Computed properties of Ba2YAuO6 (Fm-3m)

The starting structure is a calculated one from the Open Quantum Materials Database.

How was it computed?
We optimised the atoms and lattice with plane-wave r2SCAN in our DFT code, keeping the symmetry. We then ran the hybrid HSE06 (VASP) on the result.

Computing times, on virtual CPUs of a shared AMD EPYC server
Method | k-points | One run
r2SCAN (our DFT code) | 6×6×6 | 29 s on 1 CPU
r2SCAN (VASP) | 6×6×6 | not given
rSCAN (VASP) | 6×6×6 | not given
HISS (our DFT code) | 3×3×3 | 42 s on 1 CPU
HSE06 (VASP) | 3×3×3 | not given
HSE06+BSE (VASP) | 6×6×6 | not given
One run is the wall time to compute the 10-atom cell from scratch, at fixed geometry with those k-points, plus any analysis of its bands, orbitals and charges, which differs between methods. The time of a method with +BSE in its name includes its semilocal bands and screening, but not the run whose gap it borrows.

For the thermal conductivity, force constants were fitted to randomly displaced supercells, with k-meshes of their own, for the phonons' Boltzmann equation with three-phonon, four-phonon and isotope scattering. The crystal is perfect, ordered and at its 0 K volume, and conduction and scattering by electrons are left out. With r2SCAN or PBEsol, half of about 90 measured crystals came within a fifth and nine in ten within a factor of 2, not counting the softest and most anharmonic, for which no value is given. Heat that tunnels between modes is added, by Wigner's formula.

What does the calculation predict?
Property | Method and value
Band gap (eV) | r2SCAN gives 2.14, HSE06 gives 3.34
Formation energy (eV/atom) | r2SCAN gives −2.327
Volume per atom (Å³) | r2SCAN gives 14.75
Mean lattice thermal conductivity at 300 K (W/(m K)) | r2SCAN gives 6.07

In r2SCAN the gap is direct; the valence edge is mainly O p; the conduction edge is mainly O p and Au d. PBEsol in our DFT code disagrees on the mean lattice thermal conductivity at 300 K, giving 3.86 W/(m K). HLE16 in the program VASP disagrees on the band gap, giving 1.18 eV. Excitons were added by the Bethe-Salpeter equation (HSE06+BSE, in VASP), on r2SCAN bands moved rigidly to the gap of HSE06. In tests, such excitons' binding energies lay 10 to 90% above those of published calculations. The ions are held still. In a polar crystal their screening weakens the real binding, at times severalfold if it is well under 1 eV. In HSE06+BSE, the lowest direct exciton's binding energy is 1.08 eV. The binding energy counts from the smallest direct gap, and that exciton is dark or weak.

What is known of its stability?
At 0 K, r2SCAN finds no imaginary vibration at the zone centre, though the machine-learned potential PET-MAD-S 1.6+D3(BJ) finds it unstable, with imaginary vibration at the zone centre (down to 49i cm⁻¹).

Where are the atoms?
data_Ba2YAuO6
_symmetry_space_group_name_H-M 'Fm-3m'
_symmetry_Int_Tables_number 225
_cell_length_a 8.388
_cell_length_b 8.388
_cell_length_c 8.388
_cell_angle_alpha 90
_cell_angle_beta 90
_cell_angle_gamma 90
loop_
_atom_site_label
_atom_site_fract_x
_atom_site_fract_y
_atom_site_fract_z
O1 0 0 0.2621
Y1 0 0 0
Ba1 0.25 0.25 0.25
Au1 0 0 0.5